Relaxed structures: RuIrAgCu

In RuIrAgCu, every Cu atom was replaced by Ti or Mo. Each began in the structure of RuIrAgCu, and the atoms and the lattice relaxed within its symmetry.

RuIrAgCu (P3m1), relaxed in PBEsol (our DFT code):
{"group": "P3m1", "cell": {"a": 2.704, "c": 8.828}, "sites": [["Ag", "1a", 0, 0, 0.491], ["Cu", "1b", "1/3", "2/3", 0.2398], ["Ir", "1b", "1/3", "2/3", 0.7673], ["Ru", "1a", 0, 0, 0.0019]]}

RuIrAgCu (P3m1), relaxed in LDA (Quantum ESPRESSO):
{"group": "P3m1", "cell": {"a": 2.685, "c": 8.732}, "sites": [["Ag", "1a", 0, 0, 0.49], ["Cu", "1b", "1/3", "2/3", 0.2404], ["Ir", "1b", "1/3", "2/3", 0.7665], ["Ru", "1a", 0, 0, 0.003]]}

RuIrAgCu (P3m1), relaxed in r2SCAN (our DFT code):
{"group": "P3m1", "cell": {"a": 2.717, "c": 8.908}, "sites": [["Ag", "1a", 0, 0, 0.4906], ["Cu", "1b", "1/3", "2/3", 0.2388], ["Ir", "1b", "1/3", "2/3", 0.7687], ["Ru", "1a", 0, 0, 0.0019]]}

RuIrAgCu (P3m1), relaxed in PBE (SIESTA):
{"group": "P3m1", "cell": {"a": 2.74, "c": 8.974}, "sites": [["Ag", "1a", 0, 0, 0.4919], ["Cu", "1b", "1/3", "2/3", 0.2393], ["Ir", "1b", "1/3", "2/3", 0.7679], ["Ru", "1a", 0, 0, 0.0008]]}

RuIrAgTi (P3m1), unstable to distortion according to a learned potential, relaxed in LDA (Quantum ESPRESSO):
{"group": "P3m1", "cell": {"a": 2.719, "c": 9.077}, "sites": [["Ag", "1a", 0, 0, 0.5007], ["Ir", "1b", "1/3", "2/3", 0.766], ["Ru", "1a", 0, 0, 0.9949], ["Ti", "1b", "1/3", "2/3", 0.2383]]}

RuIrAgTi (P3m1), unstable to distortion according to a learned potential, relaxed in r2SCAN (our DFT code):
{"group": "P3m1", "cell": {"a": 2.762, "c": 9.206}, "sites": [["Ag", "1a", 0, 0, 0.5011], ["Ir", "1b", "1/3", "2/3", 0.7682], ["Ru", "1a", 0, 0, 0.9949], ["Ti", "1b", "1/3", "2/3", 0.2358]]}

RuIrAgMo (P3m1), relaxed in LDA (Quantum ESPRESSO):
{"group": "P3m1", "cell": {"a": 2.722, "c": 9.015}, "sites": [["Ag", "1a", 0, 0, 0.5009], ["Ir", "1b", "1/3", "2/3", 0.7657], ["Mo", "1b", "1/3", "2/3", 0.233], ["Ru", "1a", 0, 0, 0.0005]]}

RuIrAgMo (P3m1), relaxed in r2SCAN (our DFT code):
{"group": "P3m1", "cell": {"a": 2.752, "c": 9.184}, "sites": [["Ag", "1a", 0, 0, 0.5015], ["Ir", "1b", "1/3", "2/3", 0.7678], ["Mo", "1b", "1/3", "2/3", 0.2305], ["Ru", "1a", 0, 0, 0.0003]]}

RuIrAgMo (P3m1), relaxed in PBE (SIESTA):
{"group": "P3m1", "cell": {"a": 2.774, "c": 9.221}, "sites": [["Ag", "1a", 0, 0, 0.5013], ["Ir", "1b", "1/3", "2/3", 0.7674], ["Mo", "1b", "1/3", "2/3", 0.2309], ["Ru", "1a", 0, 0, 0.0003]]}

RuIrAgMo (P3m1), held on the lattice of RuIrAgCu, relaxed in PBEsol (our DFT code):
{"group": "P3m1", "cell": {"a": 2.704, "c": 8.828}, "sites": [["Ag", "1a", 0, 0, 0.5005], ["Ir", "1b", "1/3", "2/3", 0.7632], ["Mo", "1b", "1/3", "2/3", 0.2356], ["Ru", "1a", 0, 0, 0.0007]]}

RuIrAgMo (P3m1), held on the lattice of RuIrAgCu, relaxed in LDA (Quantum ESPRESSO):
{"group": "P3m1", "cell": {"a": 2.685, "c": 8.73}, "sites": [["Ag", "1a", 0, 0, 0.5002], ["Ir", "1b", "1/3", "2/3", 0.7624], ["Mo", "1b", "1/3", "2/3", 0.2364], ["Ru", "1a", 0, 0, 0.0009]]}

RuIrAgMo (P3m1), held on the lattice of RuIrAgCu, relaxed in r2SCAN (our DFT code):
{"group": "P3m1", "cell": {"a": 2.716, "c": 8.908}, "sites": [["Ag", "1a", 0, 0, 0.5009], ["Ir", "1b", "1/3", "2/3", 0.7641], ["Mo", "1b", "1/3", "2/3", 0.2343], ["Ru", "1a", 0, 0, 0.0007]]}
